Relaxed structures: TiSiGe

Biaxial strain was applied to TiSiGe in the (010) plane. Positive strain is tensile. Indices refer to the conventional cell of the ordered crystal (Amm2). The atoms and the rest of the lattice relaxed, so that the only stress is the imposed one.

TiSiGe (Amm2), relaxed in r2SCAN:
{"group": "Amm2", "cell": {"a": 3.614, "b": 3.589, "c": 13.991}, "sites": [["Ge", "2a", 0, 0, 0.7507], ["Ge", "2b", 0.5, 0, 0.5575], ["Si", "2a", 0, 0, 0.4386], ["Si", "2b", 0.5, 0, 0.2514], ["Ti", "2a", 0, 0, 0.106], ["Ti", "2b", 0.5, 0, 0.8957]]}

TiSiGe (Amm2), relaxed in PBEsol:
{"group": "Amm2", "cell": {"a": 3.608, "b": 3.576, "c": 13.76}, "sites": [["Ge", "2a", 0, 0, 0.4406], ["Ge", "2b", 0.5, 0, 0.2492], ["Si", "2a", 0, 0, 0.7486], ["Si", "2b", 0.5, 0, 0.5631], ["Ti", "2a", 0, 0, 0.1031], ["Ti", "2b", 0.5, 0, 0.8953]]}

TiSiGe (Amm2), relaxed in HSE06:
{"group": "Amm2", "cell": {"a": 3.604, "b": 3.582, "c": 13.883}, "sites": [["Ge", "2a", 0, 0, 0.4414], ["Ge", "2b", 0.5, 0, 0.2492], ["Si", "2a", 0, 0, 0.7488], ["Si", "2b", 0.5, 0, 0.5629], ["Ti", "2a", 0, 0, 0.1036], ["Ti", "2b", 0.5, 0, 0.8942]]}

TiSiGe (Amm2), relaxed in HISS:
{"group": "Amm2", "cell": {"a": 3.581, "b": 3.562, "c": 13.826}, "sites": [["Ge", "2a", 0, 0, 0.7508], ["Ge", "2b", 0.5, 0, 0.5581], ["Si", "2a", 0, 0, 0.437], ["Si", "2b", 0.5, 0, 0.2513], ["Ti", "2a", 0, 0, 0.106], ["Ti", "2b", 0.5, 0, 0.8967]]}

TiSiGe (Amm2), -1.5% biaxial strain in the (010) plane, relaxed in r2SCAN:
{"group": "Amm2", "cell": {"a": 3.56, "b": 3.623, "c": 13.781}, "sites": [["Ge", "2a", 0, 0, 0.5583], ["Ge", "2b", 0.5, 0, 0.7504], ["Si", "2a", 0, 0, 0.2519], ["Si", "2b", 0.5, 0, 0.4372], ["Ti", "2a", 0, 0, 0.8969], ["Ti", "2b", 0.5, 0, 0.1052]]}

TiSiGe (Amm2), -1.5% biaxial strain in the (010) plane, relaxed in PBEsol:
{"group": "Amm2", "cell": {"a": 3.554, "b": 3.612, "c": 13.554}, "sites": [["Ge", "2a", 0, 0, 0.5602], ["Ge", "2b", 0.5, 0, 0.7505], ["Si", "2a", 0, 0, 0.252], ["Si", "2b", 0.5, 0, 0.4356], ["Ti", "2a", 0, 0, 0.898], ["Ti", "2b", 0.5, 0, 0.104]]}

TiSiGe (Amm2), -1.5% biaxial strain in the (010) plane, relaxed in HSE06:
{"group": "Pm", "cell": {"a": 3.614, "b": 3.552, "c": 7.071, "beta": 104.8}, "sites": [["Ge", "1a", 0.2491, 0, 0.4988], ["Ge", "1b", 0.4405, 0.5, 0.8813], ["Si", "1a", 0.5642, 0, 0.1282], ["Si", "1b", 0.7486, 0.5, 0.4967], ["Ti", "1a", 0.8946, 0, 0.7897], ["Ti", "1b", 0.1029, 0.5, 0.2053]]}

TiSiGe (Amm2), -1.5% biaxial strain in the (010) plane, relaxed in HISS:
{"group": "Pm", "cell": {"a": 3.593, "b": 3.528, "c": 7.04, "beta": 104.78}, "sites": [["Ge", "1a", 0.2492, 0, 0.4988], ["Ge", "1b", 0.441, 0.5, 0.8822], ["Si", "1a", 0.5643, 0, 0.1283], ["Si", "1b", 0.7485, 0.5, 0.4966], ["Ti", "1a", 0.8944, 0, 0.7893], ["Ti", "1b", 0.1027, 0.5, 0.2048]]}

TiSiGe (Amm2), -0.75% biaxial strain in the (010) plane, relaxed in r2SCAN:
{"group": "Amm2", "cell": {"a": 3.587, "b": 3.606, "c": 13.886}, "sites": [["Ge", "2a", 0, 0, 0.5579], ["Ge", "2b", 0.5, 0, 0.7505], ["Si", "2a", 0, 0, 0.2516], ["Si", "2b", 0.5, 0, 0.4379], ["Ti", "2a", 0, 0, 0.8963], ["Ti", "2b", 0.5, 0, 0.1056]]}

TiSiGe (Amm2), -0.75% biaxial strain in the (010) plane, relaxed in PBEsol:
{"group": "Amm2", "cell": {"a": 3.581, "b": 3.594, "c": 13.657}, "sites": [["Ge", "2a", 0, 0, 0.5598], ["Ge", "2b", 0.5, 0, 0.7506], ["Si", "2a", 0, 0, 0.2517], ["Si", "2b", 0.5, 0, 0.4363], ["Ti", "2a", 0, 0, 0.8974], ["Ti", "2b", 0.5, 0, 0.1043]]}

TiSiGe (Amm2), -0.75% biaxial strain in the (010) plane, relaxed in HSE06:
{"group": "Pm", "cell": {"a": 3.598, "b": 3.579, "c": 7.119, "beta": 104.63}, "sites": [["Ge", "1a", 0.249, 0, 0.4985], ["Ge", "1b", 0.4409, 0.5, 0.8821], ["Si", "1a", 0.5636, 0, 0.1269], ["Si", "1b", 0.7488, 0.5, 0.4971], ["Ti", "1a", 0.8943, 0, 0.789], ["Ti", "1b", 0.1034, 0.5, 0.2063]]}

TiSiGe (Amm2), -0.75% biaxial strain in the (010) plane, relaxed in HISS:
{"group": "Pm", "cell": {"a": 3.577, "b": 3.555, "c": 7.087, "beta": 104.61}, "sites": [["Ge", "1a", 0.2491, 0, 0.4986], ["Ge", "1b", 0.4413, 0.5, 0.883], ["Si", "1a", 0.5637, 0, 0.1271], ["Si", "1b", 0.7487, 0.5, 0.497], ["Ti", "1a", 0.8941, 0, 0.7886], ["Ti", "1b", 0.1031, 0.5, 0.2057]]}

TiSiGe (Amm2), +0.75% biaxial strain in the (010) plane, relaxed in r2SCAN:
{"group": "Amm2", "cell": {"a": 3.641, "b": 3.574, "c": 14.095}, "sites": [["Ge", "2a", 0, 0, 0.7508], ["Ge", "2b", 0.5, 0, 0.5571], ["Si", "2a", 0, 0, 0.4393], ["Si", "2b", 0.5, 0, 0.2513], ["Ti", "2a", 0, 0, 0.1064], ["Ti", "2b", 0.5, 0, 0.8953]]}

TiSiGe (Amm2), +0.75% biaxial strain in the (010) plane, relaxed in PBEsol:
{"group": "Amm2", "cell": {"a": 3.635, "b": 3.559, "c": 13.864}, "sites": [["Ge", "2a", 0, 0, 0.7509], ["Ge", "2b", 0.5, 0, 0.559], ["Si", "2a", 0, 0, 0.4375], ["Si", "2b", 0.5, 0, 0.2511], ["Ti", "2a", 0, 0, 0.105], ["Ti", "2b", 0.5, 0, 0.8963]]}

TiSiGe (Amm2), +0.75% biaxial strain in the (010) plane, relaxed in HSE06:
{"group": "Pm", "cell": {"a": 3.566, "b": 3.633, "c": 7.216, "beta": 104.28}, "sites": [["Ge", "1a", 0.2489, 0, 0.4981], ["Ge", "1b", 0.4415, 0.5, 0.8835], ["Si", "1a", 0.5625, 0, 0.1245], ["Si", "1b", 0.7492, 0.5, 0.498], ["Ti", "1a", 0.8935, 0, 0.7877], ["Ti", "1b", 0.1044, 0.5, 0.2082]]}

TiSiGe (Amm2), +0.75% biaxial strain in the (010) plane, relaxed in HISS:
{"group": "Pm", "cell": {"a": 3.547, "b": 3.609, "c": 7.184, "beta": 104.27}, "sites": [["Ge", "1a", 0.2489, 0, 0.4982], ["Ge", "1b", 0.442, 0.5, 0.8844], ["Si", "1a", 0.5627, 0, 0.1249], ["Si", "1b", 0.7491, 0.5, 0.4978], ["Ti", "1a", 0.8935, 0, 0.7873], ["Ti", "1b", 0.1038, 0.5, 0.2074]]}

TiSiGe (Amm2), +1.5% biaxial strain in the (010) plane, relaxed in r2SCAN:
{"group": "Amm2", "cell": {"a": 3.668, "b": 3.559, "c": 14.2}, "sites": [["Ge", "2a", 0, 0, 0.7508], ["Ge", "2b", 0.5, 0, 0.5567], ["Si", "2a", 0, 0, 0.4399], ["Si", "2b", 0.5, 0, 0.2511], ["Ti", "2a", 0, 0, 0.1068], ["Ti", "2b", 0.5, 0, 0.8948]]}

TiSiGe (Amm2), +1.5% biaxial strain in the (010) plane, relaxed in PBEsol:
{"group": "Amm2", "cell": {"a": 3.662, "b": 3.542, "c": 13.967}, "sites": [["Ge", "2a", 0, 0, 0.7511], ["Ge", "2b", 0.5, 0, 0.5586], ["Si", "2a", 0, 0, 0.4381], ["Si", "2b", 0.5, 0, 0.2509], ["Ti", "2a", 0, 0, 0.1054], ["Ti", "2b", 0.5, 0, 0.8959]]}

TiSiGe (Amm2), +1.5% biaxial strain in the (010) plane, relaxed in HSE06:
{"group": "Pm", "cell": {"a": 3.55, "b": 3.66, "c": 7.264, "beta": 104.11}, "sites": [["Ge", "1a", 0.2488, 0, 0.4979], ["Ge", "1b", 0.4418, 0.5, 0.8842], ["Si", "1a", 0.5619, 0, 0.1233], ["Si", "1b", 0.7493, 0.5, 0.4983], ["Ti", "1a", 0.8931, 0, 0.7869], ["Ti", "1b", 0.1049, 0.5, 0.2093]]}

TiSiGe (Amm2), +1.5% biaxial strain in the (010) plane, relaxed in HISS:
{"group": "Pm", "cell": {"a": 3.533, "b": 3.635, "c": 7.232, "beta": 104.11}, "sites": [["Ge", "1a", 0.2489, 0, 0.4981], ["Ge", "1b", 0.4423, 0.5, 0.8851], ["Si", "1a", 0.5621, 0, 0.1238], ["Si", "1b", 0.7492, 0.5, 0.498], ["Ti", "1a", 0.8931, 0, 0.7867], ["Ti", "1b", 0.1043, 0.5, 0.2083]]}

TiSiGe (Amm2), +1.5% biaxial strain in the (010) plane, other dimensions held, relaxed in r2SCAN:
{"group": "Amm2", "cell": {"a": 3.668, "b": 3.59, "c": 14.2}, "sites": [["Ge", "2a", 0, 0, 0.4432], ["Ge", "2b", 0.5, 0, 0.2493], ["Si", "2a", 0, 0, 0.7487], ["Si", "2b", 0.5, 0, 0.5603], ["Ti", "2a", 0, 0, 0.1052], ["Ti", "2b", 0.5, 0, 0.8932]]}

TiSiGe (Amm2), +1.5% biaxial strain in the (010) plane, other dimensions held, relaxed in PBEsol:
{"group": "Amm2", "cell": {"a": 3.662, "b": 3.576, "c": 13.967}, "sites": [["Ge", "2a", 0, 0, 0.4412], ["Ge", "2b", 0.5, 0, 0.2491], ["Si", "2a", 0, 0, 0.7489], ["Si", "2b", 0.5, 0, 0.5621], ["Ti", "2a", 0, 0, 0.104], ["Ti", "2b", 0.5, 0, 0.8947]]}

TiSiGe (Amm2), +1.5% biaxial strain in the (010) plane, other dimensions held, relaxed in HSE06:
{"group": "Amm2", "cell": {"a": 3.66, "b": 3.581, "c": 14.089}, "sites": [["Ge", "2a", 0, 0, 0.7509], ["Ge", "2b", 0.5, 0, 0.558], ["Si", "2a", 0, 0, 0.4381], ["Si", "2b", 0.5, 0, 0.251], ["Ti", "2a", 0, 0, 0.1065], ["Ti", "2b", 0.5, 0, 0.8955]]}

TiSiGe (Amm2), +1.5% biaxial strain in the (010) plane, other dimensions held, relaxed in HISS:
{"group": "Amm2", "cell": {"a": 3.635, "b": 3.563, "c": 14.028}, "sites": [["Ge", "2a", 0, 0, 0.4424], ["Ge", "2b", 0.5, 0, 0.2492], ["Si", "2a", 0, 0, 0.7489], ["Si", "2b", 0.5, 0, 0.5621], ["Ti", "2a", 0, 0, 0.1041], ["Ti", "2b", 0.5, 0, 0.8933]]}
